Relaxed structures: YbO

In YbO, a fraction x of the O atoms was replaced by S. Every composition used one cell of 8 atoms with 4 of these sites, and the atoms and the lattice relaxed.

YbO (Fm-3m), relaxed in PBE (doubtful):
{"group": "Fm-3m", "cell": {"a": 4.817}, "sites": [["O", "4a", 0, 0, 0], ["Yb", "4b", 0, 0, 0.5]]}
